Relaxed structures: BaSrTi2O6

In BaSrTi2O6, every Sr atom was replaced by Ca, Sn or Pb. Each began in the structure of BaSrTi2O6, and the atoms and the lattice relaxed within its symmetry.

BaSrTi2O6 (Cm), relaxed in r2SCAN (VASP):
{"group": "Cm", "cell": {"a": 5.613, "b": 5.605, "c": 7.921, "beta": 90.11}, "sites": [["Ba", "2a", 0.4984, 0.5, 0.0009], ["O", "2a", 0.4863, 0, 0.5053], ["O", "2a", 0.491, 0, 0.0077], ["O", "4b", 0.2377, 0.2515, 0.7471], ["O", "4b", 0.2379, 0.2517, 0.2631], ["Sr", "2a", 0.0025, 0, 0.4998], ["Ti", "2a", 0.0058, 0.5, 0.7425], ["Ti", "2a", 0.0069, 0.5, 0.2524]]}

BaCaTi2O6 (Cm), unstable to distortion according to a learned potential, relaxed in r2SCAN (VASP):
{"group": "Cm", "cell": {"a": 5.617, "b": 5.578, "c": 7.819, "beta": 90.01}, "sites": [["Ba", "2a", 0.4983, 0.5, 0.9971], ["Ca", "2a", 0.0337, 0, 0.4971], ["O", "2a", 0.4716, 0, 0.4971], ["O", "2a", 0.4886, 0, 0.9972], ["O", "4b", 0.2326, 0.25, 0.7341], ["O", "4b", 0.2327, 0.25, 0.2602], ["Ti", "2a", 0.0096, 0.5, 0.7393], ["Ti", "2a", 0.0097, 0.5, 0.2548]]}

BaCaTi2O6 (started in Cm), unstable to distortion according to a learned potential, relaxed in PBEsol (GPAW) (doubtful: it relaxed to a cell whose proportions differ from the given one's by over 8%):
{"group": "Amm2", "cell": {"a": 7.788, "b": 5.559, "c": 5.606}, "sites": [["Ba", "2a", 0, 0, 0.9982], ["Ca", "2b", 0.5, 0, 0.0404], ["O", "2a", 0, 0, 0.4875], ["O", "2b", 0.5, 0, 0.4694], ["O", "8f", 0.2625, 0.2488, 0.2316], ["Ti", "4c", 0.2573, 0, 0.5101]]}

BaSnTi2O6 (started in Cm), unstable to distortion according to a learned potential, relaxed in PBEsol (GPAW) (doubtful: it relaxed to a cell whose proportions differ from the given one's by over 8%):
{"group": "Amm2", "cell": {"a": 7.807, "b": 5.631, "c": 5.756}, "sites": [["Ba", "2a", 0, 0, 0.9986], ["O", "2a", 0, 0, 0.4836], ["O", "2b", 0.5, 0, 0.456], ["O", "8f", 0.2537, 0.248, 0.2225], ["Sn", "2b", 0.5, 0, 0.077], ["Ti", "4c", 0.2521, 0, 0.5185]]}

BaPbTi2O6 (Cm), relaxed in r2SCAN (VASP):
{"group": "Cm", "cell": {"a": 5.725, "b": 5.662, "c": 7.881, "beta": 90.0}, "sites": [["Ba", "2a", 0.4999, 0.5, 0.0029], ["O", "2a", 0.4688, 0, 0.5029], ["O", "2a", 0.4859, 0, 0.0029], ["O", "4b", 0.2284, 0.2517, 0.7502], ["O", "4b", 0.2284, 0.2517, 0.2556], ["Pb", "2a", 0.0418, 0, 0.5029], ["Ti", "2a", 0.0162, 0.5, 0.7503], ["Ti", "2a", 0.0162, 0.5, 0.2554]]}

BaPbTi2O6 (started in Cm), relaxed in PBEsol (GPAW) (doubtful: it relaxed to a cell whose proportions differ from the given one's by over 8%):
{"group": "Amm2", "cell": {"a": 7.856, "b": 5.629, "c": 5.686}, "sites": [["Ba", "2a", 0, 0, 0.9993], ["O", "2a", 0, 0, 0.486], ["O", "2b", 0.5, 0, 0.4689], ["O", "8f", 0.2527, 0.2494, 0.7295], ["Pb", "2b", 0.5, 0, 0.0406], ["Ti", "4c", 0.2526, 0, 0.5148]]}

BaCaTi2O6 (Cm), held on the lattice of BaSrTi2O6, relaxed in r2SCAN (VASP):
{"group": "Cm", "cell": {"a": 5.614, "b": 5.606, "c": 7.921, "beta": 90.11}, "sites": [["Ba", "2a", 0.4985, 0.5, 0.0002], ["Ca", "2a", 0.034, 0, 0.4967], ["O", "2a", 0.4728, 0, 0.5047], ["O", "2a", 0.4897, 0, 0.0093], ["O", "4b", 0.2308, 0.2497, 0.7428], ["O", "4b", 0.2332, 0.2502, 0.269], ["Ti", "2a", 0.0085, 0.5, 0.7387], ["Ti", "2a", 0.0107, 0.5, 0.2557]]}
